Relaxed structures: Cd3Zn14AuSe12Te6

A second Au atom was put on Zn sites at different distances from the first, in Au-doped CdZn5Se4Te2. All runs used one cell of 36 atoms, in which the atoms and the lattice relaxed.

Cd3Zn14AuSe12Te6 (Cm), relaxed in r2SCAN:
{"group": "Cm", "cell": {"a": 15.593, "b": 12.3, "c": 9.986, "beta": 105.31}, "sites": [["Au", "2a", 0.0692, 0.5, 0.1115], ["Cd", "2a", 0.4479, 0.5, 0.3994], ["Cd", "4b", 0.4484, 0.1645, 0.4053], ["Se", "2a", 0.1025, 0, 0.5832], ["Se", "2a", 0.1524, 0, 0.1759], ["Se", "2a", 0.2606, 0.5, 0.9031], ["Se", "2a", 0.4866, 0, 0.8385], ["Se", "4b", 0.1044, 0.3338, 0.5836], ["Se", "4b", 0.1608, 0.3252, 0.1796], ["Se", "4b", 0.26, 0.1659, 0.9], ["Se", "4b", 0.4881, 0.3327, 0.8443], ["Te", "2a", 0.3112, 0.5, 0.5257], ["Te", "2a", 0.4269, 0, 0.2092], ["Te", "4b", 0.3107, 0.1661, 0.528], ["Te", "4b", 0.4336, 0.3306, 0.2108], ["Zn", "2a", 0.1114, 0.5, 0.7277], ["Zn", "2a", 0.2086, 0, 0.4357], ["Zn", "2a", 0.2667, 0, 0.0447], ["Zn", "2a", 0.3904, 0.5, 0.7972], ["Zn", "4b", 0.0659, 0.1676, 0.0944], ["Zn", "4b", 0.1123, 0.1671, 0.7256], ["Zn", "4b", 0.21, 0.3322, 0.4351], ["Zn", "4b", 0.2717, 0.3316, 0.0454], ["Zn", "4b", 0.392, 0.1632, 0.7968]]}

Cd3Zn14AuSe12Te6 (Cm), relaxed in PBEsol:
{"group": "Cm", "cell": {"a": 15.451, "b": 12.213, "c": 9.922, "beta": 105.31}, "sites": [["Au", "2a", 0.068, 0.5, 0.0969], ["Cd", "2a", 0.4478, 0.5, 0.4003], ["Cd", "4b", 0.4484, 0.1636, 0.4051], ["Se", "2a", 0.1027, 0, 0.5838], ["Se", "2a", 0.1526, 0, 0.1771], ["Se", "2a", 0.2607, 0.5, 0.9043], ["Se", "2a", 0.4855, 0, 0.8338], ["Se", "4b", 0.1046, 0.3333, 0.5836], ["Se", "4b", 0.1592, 0.327, 0.1794], ["Se", "4b", 0.2602, 0.1657, 0.9016], ["Se", "4b", 0.4882, 0.3329, 0.845], ["Te", "2a", 0.3112, 0.5, 0.527], ["Te", "2a", 0.4296, 0, 0.2091], ["Te", "4b", 0.3107, 0.1664, 0.5283], ["Te", "4b", 0.4336, 0.3306, 0.212], ["Zn", "2a", 0.1126, 0.5, 0.7264], ["Zn", "2a", 0.2087, 0, 0.4359], ["Zn", "2a", 0.2683, 0, 0.0479], ["Zn", "2a", 0.3905, 0.5, 0.7985], ["Zn", "4b", 0.066, 0.1675, 0.0952], ["Zn", "4b", 0.1124, 0.167, 0.7262], ["Zn", "4b", 0.2098, 0.3323, 0.4341], ["Zn", "4b", 0.2715, 0.3315, 0.0468], ["Zn", "4b", 0.3913, 0.1647, 0.7973]]}

Cd3Zn13Au2Se12Te6 (P1), close pair, relaxed in r2SCAN:
36
Lattice="7.5783 -6.2658 0.0034 7.6744 6.3866 -0.0125 -2.6617 -0.0328 9.6337" pbc="T T T"
Zn 4.059 0.022 0.305
Zn 11.577 2.38 0.504
Au 11.114 -1.306 0.682
Au 8.47 -0.63 0.701
Zn 8.315 -4.336 0.95
Zn 8.417 4.316 0.871
Se 1.952 -0.053 1.692
Se 9.448 2.262 1.676
Te 5.917 4.278 1.848
Te 6.137 -0.057 1.946
Te 5.984 -4.206 2.101
Se 9.44 -2.372 2.121
Cd 5.868 2.162 3.64
Cd 5.863 -2.065 3.844
Cd 13.417 -0.011 3.778
Zn 9.702 2.253 4.104
Zn 2.065 -0.003 4.217
Zn 9.709 -2.042 4.601
Te 3.383 -2.097 5.044
Te 10.978 0.146 5.073
Te 3.469 2.049 5.055
Se 0.026 -0.007 5.617
Se 7.667 2.211 5.554
Se 7.613 -2.058 5.801
Zn 7.424 0.142 6.948
Zn 7.44 4.281 6.919
Zn 7.445 -4.231 7.063
Zn 3.858 -2.078 7.638
Zn 11.549 0.128 7.665
Zn 3.786 2.147 7.705
Se 5.173 0.071 8.034
Se 5.219 4.262 8.086
Se 5.195 -4.173 8.18
Se 1.57 -2.101 8.646
Se 9.231 0.322 8.654
Se 1.59 2.094 8.749

Cd3Zn13Au2Se12Te6 (P1), close pair, relaxed in PBEsol:
36
Lattice="7.5181 -6.2028 0.0077 7.6166 6.3261 -0.0193 -2.6426 -0.0417 9.5647" pbc="T T T"
Zn 4.03 0.044 0.304
Zn 11.486 2.357 0.492
Au 11.041 -1.303 0.671
Au 8.432 -0.546 0.728
Zn 8.254 -4.288 0.945
Zn 8.349 4.261 0.855
Se 9.355 2.188 1.641
Se 1.94 -0.065 1.679
Te 5.874 4.219 1.828
Te 6.087 -0.056 1.938
Te 5.933 -4.17 2.086
Se 9.359 -2.347 2.105
Cd 5.816 2.132 3.623
Cd 13.315 -0.02 3.745
Cd 5.808 -2.048 3.815
Zn 9.628 2.216 4.056
Zn 2.049 -0.012 4.176
Zn 9.63 -2.026 4.556
Te 3.351 -2.09 5.011
Te 10.899 0.142 5.037
Te 3.439 2.019 5.022
Se 7.615 2.182 5.507
Se 0.028 -0.011 5.575
Se 7.545 -2.046 5.753
Zn 7.361 0.134 6.891
Zn 7.386 4.235 6.858
Zn 7.389 -4.192 7.014
Zn 3.832 -2.058 7.594
Zn 11.462 0.126 7.613
Zn 3.752 2.124 7.654
Se 5.13 0.067 7.976
Se 5.179 4.21 8.018
Se 5.156 -4.134 8.123
Se 1.555 -2.079 8.588
Se 9.162 0.313 8.584
Se 1.567 2.118 8.713

Cd3Zn13Au2Se12Te6 (Cm), middle pair, relaxed in r2SCAN:
{"group": "Cm", "cell": {"a": 15.435, "b": 12.497, "c": 10.005, "beta": 105.82}, "sites": [["Au", "2a", 0.1004, 0.5, 0.1386], ["Au", "2a", 0.2588, 0, 0.0318], ["Cd", "2a", 0.4482, 0.5, 0.4032], ["Cd", "4b", 0.4465, 0.1553, 0.3915], ["Se", "2a", 0.1033, 0, 0.5918], ["Se", "2a", 0.1496, 0, 0.1865], ["Se", "2a", 0.2586, 0.5, 0.9023], ["Se", "2a", 0.4894, 0, 0.8424], ["Se", "4b", 0.1016, 0.3329, 0.5825], ["Se", "4b", 0.1577, 0.315, 0.1824], ["Se", "4b", 0.2637, 0.1754, 0.8962], ["Se", "4b", 0.4878, 0.3344, 0.8439], ["Te", "2a", 0.3079, 0.5, 0.5241], ["Te", "2a", 0.4353, 0, 0.1904], ["Te", "4b", 0.3126, 0.1642, 0.525], ["Te", "4b", 0.43, 0.3325, 0.2162], ["Zn", "2a", 0.1082, 0.5, 0.7223], ["Zn", "2a", 0.2069, 0, 0.4434], ["Zn", "2a", 0.3893, 0.5, 0.7951], ["Zn", "4b", 0.0596, 0.1591, 0.0949], ["Zn", "4b", 0.1128, 0.1682, 0.7276], ["Zn", "4b", 0.2101, 0.3293, 0.4412], ["Zn", "4b", 0.2692, 0.3342, 0.0427], ["Zn", "4b", 0.3955, 0.1629, 0.795]]}

Cd3Zn13Au2Se12Te6 (Cm), middle pair, relaxed in PBEsol:
{"group": "Cm", "cell": {"a": 15.371, "b": 12.362, "c": 9.932, "beta": 105.92}, "sites": [["Au", "2a", 0.0713, 0.5, 0.0994], ["Au", "2a", 0.2631, 0, 0.038], ["Cd", "2a", 0.4487, 0.5, 0.4019], ["Cd", "4b", 0.4471, 0.1625, 0.3999], ["Se", "2a", 0.1037, 0, 0.5907], ["Se", "2a", 0.1506, 0, 0.185], ["Se", "2a", 0.2608, 0.5, 0.9037], ["Se", "2a", 0.4861, 0, 0.834], ["Se", "4b", 0.1039, 0.3333, 0.5832], ["Se", "4b", 0.157, 0.325, 0.1789], ["Se", "4b", 0.2636, 0.1743, 0.8986], ["Se", "4b", 0.4897, 0.3341, 0.846], ["Te", "2a", 0.3104, 0.5, 0.5257], ["Te", "2a", 0.4315, 0, 0.2069], ["Te", "4b", 0.3108, 0.1658, 0.5261], ["Te", "4b", 0.4322, 0.3321, 0.2145], ["Zn", "2a", 0.1122, 0.5, 0.7235], ["Zn", "2a", 0.2071, 0, 0.4414], ["Zn", "2a", 0.3912, 0.5, 0.7977], ["Zn", "4b", 0.0651, 0.1641, 0.0983], ["Zn", "4b", 0.1138, 0.1681, 0.7278], ["Zn", "4b", 0.2099, 0.3321, 0.4359], ["Zn", "4b", 0.2699, 0.3342, 0.0455], ["Zn", "4b", 0.3936, 0.1674, 0.7962]]}

Cd3Zn13Au2Se12Te6 (P1), far pair, relaxed in r2SCAN:
36
Lattice="7.835 -6.1945 0.0336 7.8077 6.1601 -0.0349 -2.7235 -0.047 9.5989" pbc="T T T"
Zn 4.051 0.004 0.414
Zn 11.965 2.073 0.414
Zn 11.93 -2.099 0.464
Zn 8.611 -4.133 0.924
Zn 8.552 4.095 0.897
Au 8.544 0.023 0.984
Se 9.814 -2.15 1.722
Se 1.919 -0.01 1.668
Se 9.838 2.136 1.665
Te 6.121 -0.042 2.029
Te 6.179 4.051 2.037
Te 6.232 -4.146 2.056
Cd 5.898 -2.088 3.901
Cd 13.779 -0.044 3.881
Cd 5.931 2.03 3.918
Zn 9.944 2 4.13
Zn 9.929 -2.114 4.182
Zn 2.072 -0.001 4.171
Te 11.282 -0.049 5.035
Te 3.439 2.038 5.044
Te 3.413 -2.077 5.072
Se 7.926 1.904 5.536
Se 7.878 -2.121 5.6
Se 0.073 -0.003 5.58
Zn 7.615 -4.184 6.951
Zn 7.611 -0.071 6.959
Au 7.501 3.963 7.049
Zn 4.015 -2.086 7.678
Zn 11.716 -0.056 7.664
Zn 3.908 1.991 7.656
Se 5.339 -0.021 7.998
Se 5.362 -4.174 8.111
Se 5.181 4.073 8.137
Se 1.589 1.997 8.642
Se 1.745 -2.097 8.703
Se 9.418 -0.067 8.685

Cd3Zn13Au2Se12Te6 (P1), far pair, relaxed in PBEsol:
36
Lattice="7.7744 -6.1435 0.0362 7.7446 6.1059 -0.0355 -2.7008 -0.0488 9.5368" pbc="T T T"
Zn 4.02 0.002 0.426
Zn 11.864 2.055 0.42
Zn 11.836 -2.085 0.466
Zn 8.542 -4.1 0.924
Au 8.486 0.004 0.944
Zn 8.483 4.054 0.893
Se 9.731 -2.124 1.711
Se 1.899 -0.011 1.663
Se 9.747 2.099 1.653
Te 6.18 -4.108 2.048
Te 6.083 -0.047 2.016
Te 6.128 4.009 2.026
Cd 5.843 -2.067 3.882
Cd 13.663 -0.047 3.853
Cd 5.883 2 3.893
Zn 2.063 -0.003 4.138
Zn 9.863 1.978 4.097
Zn 9.855 -2.099 4.152
Te 11.194 -0.051 5.015
Te 3.413 2.02 5.02
Te 3.382 -2.061 5.053
Se 0.07 -0.009 5.54
Se 7.863 1.897 5.506
Se 7.818 -2.108 5.558
Zn 7.553 -4.15 6.909
Zn 7.557 -0.073 6.909
Au 7.464 3.96 6.97
Zn 3.979 -2.076 7.641
Zn 11.626 -0.068 7.628
Zn 3.879 1.978 7.614
Se 5.3 -0.024 7.944
Se 5.32 -4.145 8.063
Se 5.165 4.034 8.077
Se 1.72 -2.082 8.648
Se 9.344 -0.072 8.634
Se 1.577 1.974 8.588
